Computed properties of Sc6Pd4AlIn (I4/mmm)

Sc6Pd4AlIn was derived from Sc3Cu2Al (P4/mmm) by replacing 50% of the Al by In in an ordered pattern, then replacing Cu by Pd.

Our DFT code relaxed the cell in r2SCAN, with our DFT code's soft PAW datasets, plane waves to 500 eV, Gaussian smearing of 0.1 eV. That geometry also served for LDA (VASP). A copy was also relaxed with PBEsol (our DFT code) and the machine-learned potential PET-OMat-S.

Computing times, on virtual CPUs of a shared AMD EPYC server
Method | k-points | One run
r2SCAN (our DFT code) | 8×8×8 | 2 min on 1 CPU
PBEsol (our DFT code) | 8×8×8 | 70 s on 1 CPU
LDA (VASP) | 8×8×8 | not given
r2SCAN+rVV10 (our DFT code) | 8×8×8 | 44 s on 2 CPUs
PET-OMat-S | n/a | 2 s on 1 CPU
One run is the wall time to compute the 12-atom cell from scratch, at fixed geometry with those k-points, plus any analysis of its bands, orbitals and charges, which differs between methods.

The density of states is a broadened average over interpolated bands, and can be 20% or more from the value at the Fermi level itself.

data_Sc6Pd4AlIn
_symmetry_space_group_name_H-M 'I4/mmm'
_symmetry_Int_Tables_number 139
_cell_length_a 4.676
_cell_length_b 4.676
_cell_length_c 20.805
_cell_angle_alpha 90
_cell_angle_beta 90
_cell_angle_gamma 90
loop_
_atom_site_label
_atom_site_fract_x
_atom_site_fract_y
_atom_site_fract_z
In1 0 0 0.5
Al1 0 0 0
Sc1 0 0.5 0.25
Sc2 0 0.5 0.093
Pd1 0 0 0.3298
Pd2 0 0 0.1676

At 0 K, r2SCAN finds no imaginary vibration at the zone centre.

Property | Method and value
Formation energy (eV/atom) | r2SCAN gives −0.790, PBEsol gives −0.752, PET-OMat-S gives −0.744
Volume per atom (Å³) | r2SCAN gives 18.96, PBEsol gives 18.46, PET-OMat-S gives 19.26
Bulk modulus (GPa) | PBEsol gives 102, PET-OMat-S gives 92
Density of states within 0.4 eV of E_F (states/eV per atom) | r2SCAN gives 0.63, PBEsol gives 0.71, LDA gives 0.74
Highest phonon at Γ (cm⁻¹) | r2SCAN gives 271, PBEsol gives 273, PET-OMat-S gives 260

It has no band gap in r2SCAN.